Relaxed structures: CaB2SnO6

Hydrostatic pressure was applied to CaB2SnO6. The atoms and the lattice relaxed at each pressure.

CaB2SnO6 (R-3), at 4 GPa, relaxed in PBE (GPAW):
{"group": "R-3", "cell": {"a": 4.878, "c": 16.0}, "sites": [["B", "6c", 0, 0, 0.24], ["Ca", "3a", 0, 0, 0], ["O", "18f", 0.0272, 0.7315, 0.2426], ["Sn", "3b", 0, 0, 0.5]]}

CaB2SnO6 (R-3), at 8 GPa, relaxed in PBE (GPAW):
{"group": "R-3", "cell": {"a": 4.852, "c": 15.703}, "sites": [["B", "6c", 0, 0, 0.2408], ["Ca", "3a", 0, 0, 0], ["O", "18f", 0.0264, 0.7304, 0.2433], ["Sn", "3b", 0, 0, 0.5]]}

CaB2SnO6 (R-3), at 12 GPa, relaxed in PBE (GPAW):
{"group": "R-3", "cell": {"a": 4.831, "c": 15.435}, "sites": [["B", "6c", 0, 0, 0.2415], ["Ca", "3a", 0, 0, 0], ["O", "18f", 0.0258, 0.2962, 0.2439], ["Sn", "3b", 0, 0, 0.5]]}

CaB2SnO6 (R-3), at 16 GPa, relaxed in PBE (GPAW):
{"group": "R-3", "cell": {"a": 4.813, "c": 15.19}, "sites": [["B", "6c", 0, 0, 0.2421], ["Ca", "3a", 0, 0, 0], ["O", "18f", 0.0254, 0.2963, 0.2444], ["Sn", "3b", 0, 0, 0.5]]}
